Relaxed structures: La2ScRh4P3

One point defect at a time was put into La2ScRh4P3: Sc-on-Rh antisite (site 1 of 3); La vacancy; La interstitial. The perfect cell has 30 atoms. Its lattice was held, and the atoms relaxed.

La2ScRh4P3 (P-4m2), relaxed in r2SCAN:
{"group": "P-4m2", "cell": {"a": 4.037, "c": 10.849}, "sites": [["La", "2g", 0, 0.5, 0.735], ["P", "1b", 0.5, 0.5, 0], ["P", "2g", 0, 0.5, 0.3734], ["Rh", "1c", 0.5, 0.5, 0.5], ["Rh", "1d", 0, 0, 0.5], ["Rh", "2g", 0, 0.5, 0.1519], ["Sc", "1a", 0, 0, 0]]}

La2ScRh4P3 (P-4m2), relaxed in PBEsol:
{"group": "P-4m2", "cell": {"a": 4.005, "c": 10.72}, "sites": [["La", "2g", 0, 0.5, 0.7357], ["P", "1b", 0.5, 0.5, 0], ["P", "2g", 0, 0.5, 0.3726], ["Rh", "1c", 0.5, 0.5, 0.5], ["Rh", "1d", 0, 0, 0.5], ["Rh", "2g", 0, 0.5, 0.1504], ["Sc", "1a", 0, 0, 0]]}

La2ScRh4P3 (P-4m2), relaxed in r2SCAN+D3(BJ):
{"group": "P-4m2", "cell": {"a": 4.017, "c": 10.782}, "sites": [["La", "2g", 0, 0.5, 0.7357], ["P", "1b", 0.5, 0.5, 0], ["P", "2g", 0, 0.5, 0.3731], ["Rh", "1c", 0.5, 0.5, 0.5], ["Rh", "1d", 0, 0, 0.5], ["Rh", "2g", 0, 0.5, 0.1515], ["Sc", "1a", 0, 0, 0]]}

A neutral Sc-on-Rh antisite (site 1 of 3) in La2ScRh4P3 (P-4m2), 30-atom cell, relaxed in r2SCAN:
{"group": "C222", "cell": {"a": 5.709, "b": 17.128, "c": 10.849}, "sites": [["La", "4k", 0.25, 0.25, 0.7296], ["La", "8l", 0.2482, 0.4163, 0.2567], ["P", "2b", 0, 0.5, 0], ["P", "4g", 0, 0.1678, 0], ["P", "4k", 0.25, 0.25, 0.3808], ["P", "8l", 0.2429, 0.0848, 0.6368], ["Rh", "2d", 0, 0, 0.5], ["Rh", "4h", 0, 0.1637, 0.5], ["Rh", "4h", 0, 0.3322, 0.5], ["Rh", "4k", 0.25, 0.25, 0.1589], ["Rh", "8l", 0.25, 0.0847, 0.8589], ["Sc", "2a", 0, 0, 0], ["Sc", "2c", 0, 0.5, 0.5], ["Sc", "4g", 0, 0.3286, 0]]}

A neutral Sc-on-Rh antisite (site 1 of 3) in La2ScRh4P3 (P-4m2), 30-atom cell, relaxed in PBEsol:
{"group": "C222", "cell": {"a": 5.664, "b": 16.991, "c": 10.72}, "sites": [["La", "4k", 0.25, 0.25, 0.7309], ["La", "8l", 0.2476, 0.4164, 0.2566], ["P", "2b", 0, 0.5, 0], ["P", "4g", 0, 0.1677, 0], ["P", "4k", 0.25, 0.25, 0.379], ["P", "8l", 0.2416, 0.0853, 0.6368], ["Rh", "2d", 0, 0, 0.5], ["Rh", "4h", 0, 0.164, 0.5], ["Rh", "4h", 0, 0.3326, 0.5], ["Rh", "4k", 0.25, 0.25, 0.1566], ["Rh", "8l", 0.25, 0.0846, 0.859], ["Sc", "2a", 0, 0, 0], ["Sc", "2c", 0, 0.5, 0.5], ["Sc", "4g", 0, 0.329, 0]]}

A neutral Sc-on-Rh antisite (site 1 of 3) in La2ScRh4P3 (P-4m2), 30-atom cell, relaxed in r2SCAN+D3(BJ):
{"group": "C222", "cell": {"a": 5.681, "b": 17.042, "c": 10.782}, "sites": [["La", "4k", 0.25, 0.25, 0.7305], ["La", "8l", 0.2478, 0.4164, 0.2565], ["P", "2b", 0, 0.5, 0], ["P", "4g", 0, 0.1679, 0], ["P", "4k", 0.25, 0.25, 0.3802], ["P", "8l", 0.2426, 0.0849, 0.6369], ["Rh", "2d", 0, 0, 0.5], ["Rh", "4h", 0, 0.1638, 0.5], ["Rh", "4h", 0, 0.3324, 0.5], ["Rh", "4k", 0.25, 0.25, 0.1583], ["Rh", "8l", 0.2498, 0.0847, 0.8589], ["Sc", "2a", 0, 0, 0], ["Sc", "2c", 0, 0.5, 0.5], ["Sc", "4g", 0, 0.3288, 0]]}

A neutral La vacancy in La2ScRh4P3 (P-4m2), 30-atom cell, relaxed in r2SCAN:
29
Lattice="4.0371 4.0371 0 -4.0371 8.0742 0 0 0 10.8493" pbc="T T T"
P 1.952 6.017 0.001
P -1.952 10.131 0.001
Sc 0.024 0.15 0.139
Sc -0.024 3.887 0.139
Rh 2.019 4.037 1.663
Rh -1.964 8.07 1.667
Rh 1.964 8.078 1.667
La 0.006 6.032 2.86
La -0.006 10.116 2.86
P 2.019 4.037 4.031
P 2.028 8.047 4.042
P -2.028 8.102 4.042
Rh -0.004 0.011 5.402
Rh 2.012 2.031 5.4
Rh 0.004 4.026 5.402
Rh 2.025 6.043 5.4
Rh -2.019 6.056 5.411
Rh 0 8.074 5.407
P 0.008 6.039 6.749
P -0.008 10.109 6.749
P 0 2.019 6.75
La 2.019 4.037 8.039
La -2.008 8.069 8
La 2.008 8.079 8
Rh 0 2.019 9.156
Rh -0.006 5.995 9.195
Rh 0.006 10.153 9.195
P -2.019 6.056 10.823
Sc 0 8.074 10.835

A neutral La vacancy in La2ScRh4P3 (P-4m2), 30-atom cell, relaxed in PBEsol:
29
Lattice="4.0048 4.0048 0 -4.0048 8.0096 0 0 0 10.7202" pbc="T T T"
P 1.939 5.967 -0.001
P -1.939 10.052 -0.001
Sc 0.028 0.141 0.134
Sc -0.028 3.864 0.134
Rh 2.002 4.005 1.625
Rh -1.944 8.007 1.629
Rh 1.944 8.012 1.629
La 0.001 5.988 2.819
La -0.001 10.031 2.819
P 2.002 4.005 3.972
P -2.014 8.036 3.987
P 2.014 7.983 3.987
Rh -0.004 0.01 5.342
Rh 1.997 2.016 5.338
Rh 0.004 3.995 5.342
Rh -2.002 6.007 5.346
Rh 2.008 5.994 5.338
Rh 0 8.01 5.343
P 0 2.002 6.68
P 0.005 5.993 6.683
P -0.005 10.026 6.683
La -1.993 8.009 7.908
La 1.993 8.011 7.908
La 2.002 4.005 7.95
Rh 0 2.002 9.065
Rh -0.009 5.943 9.102
Rh 0.009 10.076 9.102
P -2.002 6.007 10.699
Sc 0 8.01 10.692

A neutral La vacancy in La2ScRh4P3 (P-4m2), 30-atom cell, relaxed in r2SCAN+D3(BJ):
29
Lattice="4.0169 4.0169 0 -4.0169 8.0338 0 0 0 10.7818" pbc="T T T"
P 1.945 5.987 0.001
P -1.945 10.081 0.001
Sc 0.023 0.148 0.141
Sc -0.023 3.869 0.141
Rh 2.008 4.017 1.655
Rh -1.958 8.038 1.652
Rh 1.958 8.029 1.652
La 0.004 6.003 2.836
La -0.004 10.065 2.836
P 2.008 4.017 4.003
P 2.022 8.004 4.012
P -2.022 8.064 4.012
Rh -0.004 0.012 5.366
Rh 2.001 2.021 5.365
Rh 0.004 4.005 5.366
Rh -2.008 6.025 5.376
Rh 2.016 6.013 5.365
Rh 0 8.034 5.372
P 0 2.008 6.713
P 0.007 6.01 6.711
P -0.007 10.058 6.711
La 2.008 4.017 7.993
La -1.998 8.03 7.955
La 1.998 8.038 7.955
Rh 0 2.008 9.105
Rh -0.006 5.964 9.142
Rh 0.006 10.104 9.142
P -2.008 6.025 10.758
Sc 0 8.034 10.764

A neutral La interstitial in La2ScRh4P3 (P-4m2), 30-atom cell, relaxed in r2SCAN:
31
Lattice="4.0371 4.0371 0 -4.0371 8.0742 0 0 0 10.8493" pbc="T T T"
Sc -0.049 8.174 0.002
Sc 0.049 12.012 0.002
La 2.019 6.056 1.302
Rh -2.019 8.074 1.641
Rh 1.969 3.556 1.65
Rh -1.969 4.519 1.65
La 0 10.093 2.971
La 0.157 2.002 3.185
La -0.157 6.072 3.185
P 2.039 4.075 4.1
P 1.998 8.037 4.1
P -2.019 8.074 4.054
Rh -2.041 6.055 5.397
Rh -4.02 8.059 5.444
Rh -0.017 8.089 5.444
Rh -1.996 10.093 5.397
Rh 0 4.037 5.471
Rh 2.019 6.056 5.467
P 0.01 1.984 6.772
P -0.01 6.09 6.772
P 0 10.093 6.824
La 2.026 3.912 7.81
La -2.026 4.162 7.81
La -2.019 8.074 7.902
Rh 0.147 1.96 9.173
Rh -0.147 6.114 9.173
Rh 0 10.093 9.189
P 2.019 6.056 9.635
Sc 0 4.037 10.695
P -2.028 6.102 10.686
P -2.009 10.046 10.686

A neutral La interstitial in La2ScRh4P3 (P-4m2), 30-atom cell, relaxed in PBEsol:
31
Lattice="4.0048 4.0048 0 -4.0048 8.0096 0 0 0 10.7202" pbc="T T T"
Sc -0.017 8.097 0.004
Sc 0.017 11.927 0.004
La 2.002 6.007 1.283
Rh 1.942 3.518 1.644
Rh -1.942 4.492 1.644
Rh -2.002 8.01 1.593
La 0 10.012 2.927
La 0.143 1.979 3.136
La -0.143 6.031 3.136
P 2.017 4.039 4.044
P -2.002 8.01 3.988
P 1.988 7.976 4.044
Rh -2.024 6.01 5.337
Rh -1.98 10.009 5.337
Rh 0 4.005 5.4
Rh 2.002 6.007 5.406
Rh -3.991 7.994 5.374
Rh -0.013 8.025 5.374
P 0.01 1.967 6.696
P -0.01 6.043 6.696
P 0 10.012 6.745
La 2.011 3.877 7.728
La -2.011 4.132 7.728
La -2.002 8.01 7.821
Rh 0.156 1.947 9.061
Rh -0.156 6.063 9.061
Rh 0 10.012 9.087
P 2.002 6.007 9.507
Sc 0 4.005 10.577
P -2.016 6.073 10.57
P -1.988 9.946 10.57

A neutral La interstitial in La2ScRh4P3 (P-4m2), 30-atom cell, relaxed in r2SCAN+D3(BJ):
31
Lattice="4.0169 4.0169 0 -4.0169 8.0338 0 0 0 10.7818" pbc="T T T"
Sc -0.037 8.126 0.002
Sc 0.037 11.958 0.002
La 2.008 6.025 1.293
Rh 1.956 3.539 1.644
Rh -1.956 4.495 1.644
Rh -2.008 8.034 1.623
La 0 10.042 2.943
La 0.153 1.99 3.156
La -0.153 6.044 3.156
P -2.008 8.034 4.022
P 2.028 4.054 4.072
P 1.989 7.996 4.072
Rh 0 4.017 5.436
Rh -2.031 6.026 5.365
Rh 2.008 6.025 5.435
Rh -4 8.019 5.409
Rh -0.017 8.049 5.409
Rh -1.986 10.042 5.365
P 0.01 1.974 6.732
P -0.01 6.06 6.732
P 0 10.042 6.783
La 2.016 3.892 7.768
La -2.016 4.142 7.768
La -2.008 8.034 7.862
Rh 0.15 1.953 9.114
Rh -0.15 6.081 9.114
Rh 0 10.042 9.135
P 2.008 6.025 9.575
Sc 0 4.017 10.632
P -2.019 6.077 10.625
P -1.998 9.99 10.625
